Computed properties of Al2InGaTe2SeS (Cm)

This crystal was modelled from In3GaTe2Se2 (Cm; itself made from InSe by substitution) by replacing 50% of the Se by S in an ordered pattern, then replacing 66.7% of the In by Al in an ordered pattern.

How was it computed?
Our DFT code relaxed the cell in r2SCAN+D3(BJ), with our DFT code's soft PAW datasets, plane waves to 500 eV, Gaussian smearing of 0.02 eV. A copy was also relaxed with the hybrid HSE06+D3(BJ) (our DFT code).

Computing times, on virtual CPUs of a shared AMD EPYC server
Method | k-points | One run
r2SCAN+D3(BJ) (our DFT code) | 6×4×6 | 2.1 min on 1 CPU
OFR2 (VASP) | 6×4×6 | not given
LAK (VASP) | 6×4×6 | not given
HISS (our DFT code) | 3×2×3 | 61 s on 1 CPU
HSE06+D3(BJ) (our DFT code) | 4×3×4 | 69 s on 2 CPUs
One run is the wall time to compute the 8-atom cell from scratch, at fixed geometry with those k-points, plus any analysis of its bands, orbitals and charges, which differs between methods. Semilocal runs correct the energies, forces and stresses of HSE06+D3(BJ) (our DFT code) for a coarse k-mesh, and a single run's time leaves them out.

Spin-orbit coupling is left out of the properties listed below, though the crystal holds Te. The formation energy's elemental references include the S8 molecule. HSE06+D3(BJ) (our DFT code): In tests on layered crystals, this functional made a layer's own lattice about 1% too small, and put the layers about 3% too close. The HSE06+D3(BJ) k-mesh is coarse, which can put its gap about 0.05 eV off.

Where are the atoms?
data_Al2InGaTe2SeS
_symmetry_space_group_name_H-M 'Cm'
_symmetry_Int_Tables_number 8
_cell_length_a 17.637
_cell_length_b 3.918
_cell_length_c 6.793
_cell_angle_alpha 90
_cell_angle_beta 100.23
_cell_angle_gamma 90
loop_
_atom_site_label
_atom_site_fract_x
_atom_site_fract_y
_atom_site_fract_z
Ga1 0.1478 0 0.0515
S1 0.4552 0 0.8133
Se1 0.7186 0 0.9333
Al1 0.0021 0 0.9817
Al2 0.6695 0 0.5806
In1 0.5182 0 0.4965
Te1 0.9249 0 0.2786
Te2 0.2367 0 0.4223

What does the calculation predict?
Band gap (eV): r2SCAN+D3(BJ) gives 1.45, HSE06+D3(BJ) gives 1.61
Formation energy (eV/atom): r2SCAN+D3(BJ) gives −0.613, HSE06+D3(BJ) gives −0.569
Volume per atom (Å³): r2SCAN+D3(BJ) gives 28.87, HSE06+D3(BJ) gives 27.28
Bulk modulus (GPa): HSE06+D3(BJ) gives 31

In r2SCAN+D3(BJ) the gap is direct. rVV10 in our DFT code disagrees on the band gap, giving 0.69 eV. Local-orbital LDA in the program CP2K disagrees on the band gap, giving 0.94 eV.

What is known of its stability?
At 0 K, r2SCAN+D3(BJ) finds no imaginary vibration at the zone centre. Its r2SCAN+D3(BJ) energy of mixing from In3GaTe2SeS and Al3GaTe2SeS in the Cm structure is −10 meV/atom.